Relaxed structures: Si11C

Shear strain was applied to Si11C between [010] and [001]. The strain is the decrease of the right angle between them, in hundredths of a radian. Indices refer to the conventional cell of the ordered crystal (Cm). Only the atoms relaxed in the strained cells.

Si11C (Cm), +1.5% shear strain between [010] and [001], relaxed in r2SCAN (VASP):
12
Lattice="-3.6986 -0.0277 0 1.8348 -1.9142 6.6491 0.0668 8.8998 0.0019" pbc="T T T"
Si -1.84 1.236 0.245
Si 0.042 4.923 0.971
Si -1.811 6.312 1.194
Si 0.007 1.308 1.698
Si 0.024 3.369 2.689
Si -1.785 7.325 3.315
Si -0.004 -0.168 3.643
Si -1.825 3.454 4.036
Si -1.807 5.61 4.892
C 0.004 0.671 5.433
Si -1.829 1.696 5.611
Si 0.041 6.012 6.18

Si11C (Cm), +1.5% shear strain between [010] and [001], relaxed in PBEsol (GPAW):
12
Lattice="-3.6936 -0.0277 0 1.8323 -1.9171 6.6349 0.0667 8.9001 -0.002" pbc="T T T"
Si -1.837 1.252 0.235
Si 0.041 4.924 0.952
Si -1.81 6.319 1.186
Si 0.008 1.305 1.696
Si 0.022 3.376 2.679
Si -1.779 7.324 3.309
Si -0.001 -0.16 3.644
Si -1.825 3.431 4.039
Si -1.804 5.596 4.873
C 0.008 0.68 5.424
Si -1.831 1.66 5.598
Si 0.041 6.023 6.164

Si11C (Cm), +3% shear strain between [010] and [001], relaxed in r2SCAN (VASP):
12
Lattice="-3.6986 -0.0555 0 1.8203 -1.9003 6.6492 0.1335 8.8998 0.0019" pbc="T T T"
Si -1.831 1.222 0.244
Si 0.083 4.923 0.971
Si -1.772 6.298 1.194
Si 0.014 1.308 1.698
Si 0.048 3.369 2.689
Si -1.721 7.311 3.315
Si -0.008 -0.168 3.643
Si -1.801 3.441 4.036
Si -1.764 5.596 4.892
C 0.009 0.67 5.433
Si -1.808 1.683 5.611
Si 0.083 6.012 6.18

Si11C (Cm), +3% shear strain between [010] and [001], relaxed in PBEsol (GPAW):
12
Lattice="-3.6936 -0.0555 0 1.8179 -1.9032 6.6349 0.1334 8.9001 -0.002" pbc="T T T"
Si -1.825 1.238 0.235
Si 0.08 4.924 0.951
Si -1.774 6.305 1.186
Si 0.017 1.306 1.696
Si 0.044 3.377 2.679
Si -1.711 7.31 3.308
Si -0.003 -0.16 3.644
Si -1.803 3.418 4.039
Si -1.761 5.583 4.873
C 0.016 0.679 5.424
Si -1.815 1.646 5.598
Si 0.081 6.022 6.164

Si11C (Cm), +4.5% shear strain between [010] and [001], relaxed in r2SCAN (VASP):
12
Lattice="-3.6986 -0.0832 0 1.8059 -1.8864 6.6492 0.2003 8.8998 0.0019" pbc="T T T"
Si -1.822 1.208 0.244
Si 0.125 4.923 0.971
Si -1.733 6.284 1.195
Si 0.021 1.309 1.698
Si 0.072 3.369 2.689
Si -1.656 7.296 3.314
Si -0.013 -0.169 3.643
Si -1.777 3.428 4.037
Si -1.72 5.583 4.892
C 0.013 0.668 5.432
Si -1.788 1.67 5.611
Si 0.124 6.011 6.18

Si11C (Cm), +4.5% shear strain between [010] and [001], relaxed in PBEsol (GPAW):
12
Lattice="-3.6936 -0.0832 0 1.8034 -1.8894 6.6349 0.2 8.9001 -0.002" pbc="T T T"
Si -1.814 1.225 0.235
Si 0.12 4.924 0.951
Si -1.737 6.291 1.186
Si 0.026 1.306 1.696
Si 0.066 3.378 2.68
Si -1.643 7.296 3.308
Si -0.005 -0.16 3.644
Si -1.782 3.404 4.04
Si -1.718 5.569 4.873
C 0.024 0.678 5.424
Si -1.799 1.632 5.598
Si 0.122 6.022 6.164
